Relaxed structures: InGa4Al2P7

One point defect at a time was put into InGa4Al2P7: P vacancy (site 1 of 7); In-on-P antisite (site 3 of 7); Ga-on-P antisite (site 4 of 7). The perfect cell has 42 atoms. Its lattice was held, and the atoms relaxed.

A neutral P vacancy (site 1 of 7) in InGa4Al2P7 (R3m), 42-atom cell, spin-polarized, relaxed in r2SCAN:
41
Lattice="0 6.7607 0 5.8549 -3.3804 0 -1.9516 -1.1268 -22.3774" pbc="T T T"
In 1.949 -1.129 -22.269
In -0.003 2.252 -22.269
P -0.177 -0.102 -21.53
P 3.901 0.199 -21.529
P 2.122 3.279 -21.529
Al -0.051 -0.029 -19.154
Al 3.902 0.056 -19.153
Al 1.999 3.351 -19.153
P 3.902 -2.221 -18.347
P 1.921 1.109 -18.347
P 0.027 4.489 -18.347
Ga 3.902 -2.243 -15.959
Ga 1.941 1.121 -15.959
Ga 0.009 4.501 -15.959
P 3.903 2.253 -15.172
P 1.95 -1.127 -15.147
P -0.001 2.253 -15.147
Ga 1.951 -1.126 -12.77
Ga 0 2.253 -12.77
Ga 3.904 2.254 -12.785
P -0.002 -0.001 -11.96
P 3.903 0.002 -11.967
P 1.954 3.379 -11.967
Al 0 0 -9.566
Al 3.904 0.002 -9.578
Al 1.954 3.38 -9.578
P 3.899 -2.249 -8.771
P 1.957 1.13 -8.77
P 0.002 4.501 -8.771
Ga 3.898 -2.25 -6.379
Ga 1.961 1.132 -6.378
Ga 0.001 4.501 -6.379
P 1.928 -1.112 -5.572
P 0.001 2.226 -5.572
P 3.93 2.269 -5.568
Ga 1.967 -1.134 -3.193
Ga 0.002 2.271 -3.193
Ga 3.901 2.252 -3.184
P 3.905 0.001 -2.451
P 1.953 3.381 -2.451
In -0.005 -0.003 -0.782

A neutral P vacancy (site 1 of 7) in InGa4Al2P7 (R3m), 42-atom cell, spin-polarized, relaxed in PBEsol (doubtful: it relaxed to a cell whose proportions differ from the given one's by over 8%):
41
Lattice="0 6.7441 0 5.8406 -3.3721 0 -1.9469 -1.124 -22.3173" pbc="T T T"
In 1.944 -1.127 -22.19
In -0.004 2.247 -22.19
P -0.213 -0.123 -21.497
P 3.89 0.24 -21.495
P 2.153 3.249 -21.495
Al -0.059 -0.034 -19.12
Al 3.891 0.064 -19.119
Al 2.001 3.338 -19.119
P 3.892 -2.209 -18.309
P 1.91 1.103 -18.309
P 0.033 4.475 -18.309
Ga 3.892 -2.236 -15.923
Ga 1.934 1.117 -15.923
Ga 0.01 4.489 -15.923
P 1.945 -1.124 -15.11
P -0.001 2.247 -15.11
P 3.893 2.247 -15.141
Ga 3.895 2.249 -12.756
Ga 1.945 -1.124 -12.736
Ga 0 2.247 -12.736
P -0.003 -0.002 -11.928
P 3.893 0.003 -11.937
P 1.949 3.37 -11.937
Al 0 0 -9.533
Al 3.895 0.003 -9.548
Al 1.95 3.371 -9.548
P 3.889 -2.243 -8.735
P 1.953 1.128 -8.734
P 0.002 4.49 -8.735
Ga 3.889 -2.244 -6.346
Ga 1.958 1.13 -6.345
Ga 0.001 4.49 -6.346
P 1.923 -1.108 -5.539
P 0.002 2.219 -5.539
P 3.923 2.265 -5.533
Ga 1.95 -1.122 -3.161
Ga 0.003 2.25 -3.161
Ga 3.908 2.256 -3.15
P 3.896 0.001 -2.422
P 1.949 3.373 -2.422
In -0.007 -0.004 -0.884

A neutral In-on-P antisite (site 3 of 7) in InGa4Al2P7 (R3m), 42-atom cell, relaxed in r2SCAN:
42
Lattice="0 6.7607 0 5.8549 -3.3804 0 -1.9516 -1.1268 -22.3774" pbc="T T T"
In 1.955 -1.125 -22.373
In 3.903 2.243 -22.37
In -0.01 2.258 -22.37
P -0.001 0.001 -21.374
P 3.899 -0.003 -21.352
P 1.952 3.379 -21.374
Al 0.001 0.004 -19.041
Al 3.901 -0.001 -19.025
Al 1.955 3.379 -19.041
P 3.904 -2.255 -18.282
P 1.951 1.129 -18.282
P 0.003 4.509 -18.302
Ga 0.007 4.511 -15.959
Ga 3.908 -2.252 -15.932
Ga 1.955 1.131 -15.932
P 1.95 -1.128 -15.186
P 3.919 2.25 -15.189
P 0.004 2.269 -15.189
Ga 1.951 -1.127 -12.846
Ga 0.007 2.272 -12.85
Ga 3.923 2.251 -12.85
P 0.008 0.033 -12.093
P 3.892 -0.007 -12.079
P 1.984 3.371 -12.093
Al 0.012 0.18 -9.757
Al 2.113 3.3 -9.757
Al 3.75 -0.088 -9.74
P 3.914 -2.254 -8.818
P 1.956 1.136 -8.818
In 0.014 4.515 -8.773
Ga 3.895 -2.26 -6.403
Ga 1.941 1.122 -6.403
Ga -0.023 4.494 -6.269
P 1.958 -1.123 -5.616
P -0.01 2.221 -5.603
P 3.87 2.261 -5.603
Ga 1.967 -1.118 -3.27
Ga -0.008 2.219 -3.261
Ga 3.869 2.264 -3.261
P -0.007 -0.027 -2.513
P 3.912 0.005 -2.517
P 1.925 3.387 -2.513

A neutral In-on-P antisite (site 3 of 7) in InGa4Al2P7 (R3m), 42-atom cell, relaxed in PBEsol (doubtful: it relaxed to a cell whose proportions differ from the given one's by over 8%):
42
Lattice="0 6.7441 0 5.8406 -3.3721 0 -1.9469 -1.124 -22.3173" pbc="T T T"
In -0.009 2.254 -22.314
In -1.946 5.609 -22.314
P 0 0.002 -21.324
P 3.891 -0.002 -21.299
P 1.948 3.371 -21.324
Al 0 0.004 -18.993
Al 3.89 -0.002 -18.973
Al 1.95 3.37 -18.993
P 0.003 4.498 -18.256
P 3.894 -2.251 -18.232
P 1.944 1.126 -18.232
Ga 3.897 -2.248 -15.886
Ga 1.948 1.127 -15.886
Ga 0.005 4.499 -15.917
P 1.942 -1.127 -15.147
P 3.907 2.242 -15.149
P 0.002 2.263 -15.149
Ga 1.942 -1.127 -12.81
Ga 3.911 2.243 -12.813
Ga 0.004 2.266 -12.813
P 0.005 0.03 -12.062
P 3.879 -0.009 -12.051
P 1.976 3.361 -12.062
Al 3.742 -0.088 -9.714
Al 0.009 0.177 -9.727
Al 2.104 3.291 -9.727
P 3.902 -2.249 -8.786
P 1.95 1.132 -8.786
In 0.01 4.502 -8.747
Ga 3.888 -2.253 -6.385
Ga 1.94 1.121 -6.385
Ga -0.016 4.487 -6.245
P 1.958 -1.118 -5.599
P -0.007 2.218 -5.588
P 3.864 2.257 -5.588
Ga 1.967 -1.112 -3.257
Ga -0.005 2.214 -3.25
Ga 3.862 2.261 -3.25
P -0.004 -0.027 -2.507
P 3.908 0.008 -2.51
P 1.921 3.382 -2.507
In 3.899 0.003 0

A neutral Ga-on-P antisite (site 4 of 7) in InGa4Al2P7 (R3m), 42-atom cell, spin-polarized, relaxed in r2SCAN:
42
Lattice="0 6.7607 0 5.8549 -3.3804 0 -1.9516 -1.1268 -22.3774" pbc="T T T"
P 0.001 0.001 -21.396
P 3.903 -0.001 -21.387
P 1.951 3.381 -21.387
Al 0 0 -19.046
Al 3.903 -0.001 -19.035
Al 1.951 3.38 -19.035
P 3.907 -2.256 -18.28
P 1.948 1.125 -18.28
P 0 4.511 -18.28
Ga 3.912 -2.258 -15.91
Ga 1.945 1.123 -15.91
Ga 0 4.517 -15.91
P 1.962 -1.132 -15.14
P 3.894 2.248 -15.139
P 0.001 2.266 -15.14
Ga 2.01 -1.16 -12.777
Ga 3.844 2.219 -12.776
Ga 0.001 2.321 -12.777
Ga -0.001 0 -12.044
P 3.904 -0.001 -11.995
P 1.951 3.381 -11.995
Al 3.903 0 -9.63
Al 1.951 3.38 -9.63
Al -0.001 0 -9.489
P 3.888 -2.245 -8.828
P 1.967 1.136 -8.829
P 0 4.489 -8.828
Ga 3.895 -2.249 -6.46
Ga 1.959 1.131 -6.461
Ga 0 4.498 -6.46
P 1.946 -1.123 -5.695
P 0 2.247 -5.695
P 3.909 2.257 -5.695
Ga 1.95 -1.126 -3.335
Ga 0 2.252 -3.335
Ga 3.905 2.254 -3.335
P -0.001 0 -2.568
P 3.904 0 -2.573
P 1.952 3.381 -2.573
In -0.002 -0.001 -0.026
In 3.905 -0.001 -0.03
In 1.952 3.382 -0.03

A neutral Ga-on-P antisite (site 4 of 7) in InGa4Al2P7 (R3m), 42-atom cell, spin-polarized, relaxed in PBEsol (doubtful):
42
Lattice="0 6.7441 0 5.8406 -3.3721 0 -1.9469 -1.124 -22.3173" pbc="T T T"
P 0 0 -21.349
P 3.892 -0.003 -21.34
P 1.944 3.372 -21.34
Al -0.007 -0.004 -19.006
Al 3.887 -0.004 -18.994
Al 1.94 3.368 -18.994
P 3.89 -2.254 -18.242
P 1.935 1.117 -18.244
P -0.007 4.496 -18.242
Ga 3.893 -2.259 -15.881
Ga 1.925 1.111 -15.883
Ga -0.01 4.501 -15.881
P 1.947 -1.136 -15.114
P 3.869 2.234 -15.127
P -0.01 2.254 -15.114
Ga 1.982 -1.155 -12.761
Ga 3.86 2.229 -12.778
Ga -0.009 2.294 -12.761
P 3.886 0.003 -11.969
P 1.946 3.364 -11.969
Ga -0.009 -0.005 -11.922
Al 3.904 0.007 -9.59
Al 1.958 3.378 -9.59
Al 0.02 0.011 -9.454
P 3.888 -2.231 -8.787
P 1.98 1.143 -8.777
P 0.012 4.483 -8.787
Ga 3.887 -2.237 -6.429
Ga 1.968 1.136 -6.423
Ga 0.007 4.485 -6.429
P 1.943 -1.115 -5.668
P 0.006 2.24 -5.668
P 3.911 2.258 -5.667
Ga 1.948 -1.12 -3.319
Ga 0.003 2.247 -3.319
Ga 3.901 2.252 -3.318
P 0.004 0.002 -2.554
P 3.897 0.002 -2.564
P 1.95 3.374 -2.564
In 3.894 -0.002 -0.038
In 1.945 3.373 -0.038
In 5.837 3.37 -0.03
